Relaxed structures: Mg3ZnSe4

The amount of Te in Mg3ZnSe4 was varied, by putting it in place of one Se atom in cells of 32, 16 and 8 atoms. In each cell the atoms and the lattice relaxed.

Mg3ZnSe4 (P-43m), relaxed in SOGGA (VASP):
{"group": "P-43m", "cell": {"a": 5.849}, "sites": [["Mg", "3c", 0, 0.5, 0.5], ["Se", "4e", 0.2423, 0.2423, 0.2423], ["Zn", "1a", 0, 0, 0]]}

Mg3ZnSe4 (P-43m), relaxed in r2SCAN+SOC (our DFT code):
{"group": "P-43m", "cell": {"a": 5.878}, "sites": [["Mg", "3c", 0, 0.5, 0.5], ["Se", "4e", 0.2435, 0.2435, 0.2435], ["Zn", "1a", 0, 0, 0]]}

Te substituting for Se in Mg3ZnSe4 (P-43m), 6.25% Te, relaxed in HSE06 (our DFT code):
{"group": "R3m", "cell": {"a": 16.743, "c": 10.263}, "sites": [["Mg", "9b", 0.0886, 0.1771, 0.6612], ["Mg", "9b", 0.1672, 0.0836, 0.3352], ["Mg", "18c", 0.001, 0.2498, 0.0001], ["Se", "9b", 0.0859, 0.1719, 0.4115], ["Se", "9b", 0.1642, 0.0821, 0.0848], ["Se", "9b", 0.1667, 0.3335, 0.0892], ["Se", "18c", 0.0832, 0.4123, 0.4152], ["Te", "3a", 0, 0, 0.7553], ["Zn", "3a", 0, 0, 0.0122], ["Zn", "9b", 0.167, 0.334, 0.3317]]}

Te substituting for Se in Mg3ZnSe4 (P-43m), 6.25% Te, relaxed in PBEsol (our DFT code):
{"group": "R3m", "cell": {"a": 16.656, "c": 10.212}, "sites": [["Mg", "9b", 0.0887, 0.1774, 0.661], ["Mg", "9b", 0.1672, 0.0836, 0.3354], ["Mg", "18c", 0.001, 0.2497, 0.0001], ["Se", "9b", 0.0865, 0.173, 0.4108], ["Se", "9b", 0.1631, 0.0815, 0.0844], ["Se", "9b", 0.1667, 0.3335, 0.0909], ["Se", "18c", 0.0837, 0.4117, 0.4147], ["Te", "3a", 0, 0, 0.7565], ["Zn", "3a", 0, 0, 0.0121], ["Zn", "9b", 0.167, 0.3341, 0.3316]]}

Te substituting for Se in Mg3ZnSe4 (P-43m), 6.25% Te, relaxed in r2SCAN (our DFT code):
{"group": "R3m", "cell": {"a": 16.706, "c": 10.24}, "sites": [["Mg", "9b", 0.0887, 0.1773, 0.661], ["Mg", "9b", 0.1672, 0.0836, 0.3353], ["Mg", "18c", 0.0011, 0.2498, 0.0001], ["Se", "9b", 0.0862, 0.1723, 0.4113], ["Se", "9b", 0.1638, 0.0819, 0.0847], ["Se", "9b", 0.1667, 0.3335, 0.0899], ["Se", "18c", 0.0834, 0.4121, 0.415], ["Te", "3a", 0, 0, 0.7558], ["Zn", "3a", 0, 0, 0.0121], ["Zn", "9b", 0.167, 0.334, 0.3316]]}

Te substituting for Se in Mg3ZnSe4 (P-43m), 6.25% Te, relaxed in SOGGA (VASP):
{"group": "R3m", "cell": {"a": 16.618, "c": 10.19}, "sites": [["Mg", "9b", 0.0888, 0.1777, 0.6609], ["Mg", "9b", 0.1672, 0.0836, 0.3354], ["Mg", "18c", 0.0011, 0.2497, 0.0001], ["Se", "9b", 0.0865, 0.173, 0.4106], ["Se", "9b", 0.163, 0.0815, 0.0843], ["Se", "9b", 0.1667, 0.3335, 0.0911], ["Se", "18c", 0.0837, 0.4115, 0.4148], ["Te", "3a", 0, 0, 0.7565], ["Zn", "3a", 0, 0, 0.012], ["Zn", "9b", 0.167, 0.3341, 0.3317]]}

Te substituting for Se in Mg3ZnSe4 (P-43m), 6.25% Te, relaxed in r2SCAN+SOC (our DFT code):
{"group": "R3m", "cell": {"a": 16.706, "c": 10.24}, "sites": [["Mg", "9b", 0.0887, 0.1774, 0.661], ["Mg", "9b", 0.1672, 0.0836, 0.3353], ["Mg", "18c", 0.0011, 0.2498, 0.0001], ["Se", "9b", 0.0862, 0.1723, 0.4113], ["Se", "9b", 0.1638, 0.0819, 0.0847], ["Se", "9b", 0.1667, 0.3335, 0.0899], ["Se", "18c", 0.0834, 0.4121, 0.415], ["Te", "3a", 0, 0, 0.7557], ["Zn", "3a", 0, 0, 0.0121], ["Zn", "9b", 0.167, 0.334, 0.3316]]}

Te substituting for Se in Mg3ZnSe4 (P-43m), 12.5% Te, relaxed in HSE06 (our DFT code):
{"group": "R3m", "cell": {"a": 8.415, "c": 20.649}, "sites": [["Mg", "9b", 0.0162, 0.5081, 0.5022], ["Mg", "9b", 0.1671, 0.3342, 0.3329], ["Se", "3a", 0, 0, 0.6217], ["Se", "9b", 0.0074, 0.5037, 0.6262], ["Se", "9b", 0.0091, 0.5046, 0.1252], ["Te", "3a", 0, 0, 0.1227], ["Zn", "3a", 0, 0, 0.5003], ["Zn", "3a", 0, 0, 0.9961]]}

Te substituting for Se in Mg3ZnSe4 (P-43m), 12.5% Te, relaxed in PBEsol (our DFT code):
{"group": "R3m", "cell": {"a": 8.369, "c": 20.548}, "sites": [["Mg", "9b", 0.0168, 0.5084, 0.5023], ["Mg", "9b", 0.1671, 0.3343, 0.3327], ["Se", "3a", 0, 0, 0.6207], ["Se", "9b", 0.0096, 0.5048, 0.6265], ["Se", "9b", 0.0117, 0.5058, 0.1253], ["Te", "3a", 0, 0, 0.1223], ["Zn", "3a", 0, 0, 0.5002], ["Zn", "3a", 0, 0, 0.9963]]}

Te substituting for Se in Mg3ZnSe4 (P-43m), 12.5% Te, relaxed in r2SCAN (our DFT code):
{"group": "R3m", "cell": {"a": 8.397, "c": 20.606}, "sites": [["Mg", "9b", 0.0165, 0.5082, 0.5022], ["Mg", "9b", 0.1671, 0.3341, 0.3328], ["Se", "3a", 0, 0, 0.6213], ["Se", "9b", 0.0083, 0.5041, 0.6263], ["Se", "9b", 0.01, 0.505, 0.1253], ["Te", "3a", 0, 0, 0.1224], ["Zn", "3a", 0, 0, 0.5002], ["Zn", "3a", 0, 0, 0.9962]]}

Te substituting for Se in Mg3ZnSe4 (P-43m), 12.5% Te, relaxed in SOGGA (VASP):
{"group": "R3m", "cell": {"a": 8.35, "c": 20.503}, "sites": [["Mg", "9b", 0.0011, 0.5005, 0.0007], ["Mg", "9b", 0.1753, 0.3507, 0.831], ["Se", "3a", 0, 0, 0.3795], ["Se", "9b", 0.1716, 0.3432, 0.7067], ["Se", "9b", 0.1727, 0.3454, 0.2081], ["Te", "3a", 0, 0, 0.8777], ["Zn", "3a", 0, 0, 0.0036], ["Zn", "3a", 0, 0, 0.4999]]}

Te substituting for Se in Mg3ZnSe4 (P-43m), 12.5% Te, relaxed in r2SCAN+SOC (our DFT code):
{"group": "R3m", "cell": {"a": 8.397, "c": 20.606}, "sites": [["Mg", "9b", 0.0165, 0.5082, 0.5022], ["Mg", "9b", 0.1671, 0.3341, 0.3328], ["Se", "3a", 0, 0, 0.6213], ["Se", "9b", 0.0083, 0.5041, 0.6263], ["Se", "9b", 0.01, 0.505, 0.1253], ["Te", "3a", 0, 0, 0.1225], ["Zn", "3a", 0, 0, 0.5002], ["Zn", "3a", 0, 0, 0.9962]]}

Te substituting for Se in Mg3ZnSe4 (P-43m), 25% Te, relaxed in HSE06 (our DFT code):
{"group": "R3m", "cell": {"a": 8.496, "c": 10.443}, "sites": [["Mg", "9b", 0.174, 0.348, 0.3368], ["Se", "9b", 0.1709, 0.3419, 0.5843], ["Te", "3a", 0, 0, 0.2441], ["Zn", "3a", 0, 0, 0.9926]]}

Te substituting for Se in Mg3ZnSe4 (P-43m), 25% Te, relaxed in PBEsol (our DFT code):
{"group": "R3m", "cell": {"a": 8.447, "c": 10.397}, "sites": [["Mg", "9b", 0.1742, 0.3484, 0.3369], ["Se", "9b", 0.1722, 0.3444, 0.5847], ["Te", "3a", 0, 0, 0.2427], ["Zn", "3a", 0, 0, 0.9927]]}

Te substituting for Se in Mg3ZnSe4 (P-43m), 25% Te, relaxed in r2SCAN (our DFT code):
{"group": "R3m", "cell": {"a": 8.48, "c": 10.423}, "sites": [["Mg", "9b", 0.1742, 0.3484, 0.3368], ["Se", "9b", 0.1714, 0.3428, 0.5844], ["Te", "3a", 0, 0, 0.2436], ["Zn", "3a", 0, 0, 0.9927]]}

Te substituting for Se in Mg3ZnSe4 (P-43m), 25% Te, relaxed in SOGGA (VASP):
{"group": "R3m", "cell": {"a": 8.426, "c": 10.376}, "sites": [["Mg", "9b", 0.1744, 0.3488, 0.3369], ["Se", "9b", 0.1723, 0.3447, 0.5847], ["Te", "3a", 0, 0, 0.2426], ["Zn", "3a", 0, 0, 0.9926]]}

Te substituting for Se in Mg3ZnSe4 (P-43m), 25% Te, relaxed in LDA (ABINIT):
{"group": "R3m", "cell": {"a": 8.354, "c": 10.286}, "sites": [["Mg", "9b", 0.1743, 0.3485, 0.3369], ["Se", "9b", 0.1724, 0.3448, 0.5847], ["Te", "3a", 0, 0, 0.2426], ["Zn", "3a", 0, 0, 0.9925]]}

Te substituting for Se in Mg3ZnSe4 (P-43m), 25% Te, relaxed in r2SCAN+SOC (our DFT code):
{"group": "R3m", "cell": {"a": 8.48, "c": 10.423}, "sites": [["Mg", "9b", 0.1742, 0.3484, 0.3368], ["Se", "9b", 0.1714, 0.3428, 0.5844], ["Te", "3a", 0, 0, 0.2436], ["Zn", "3a", 0, 0, 0.9927]]}
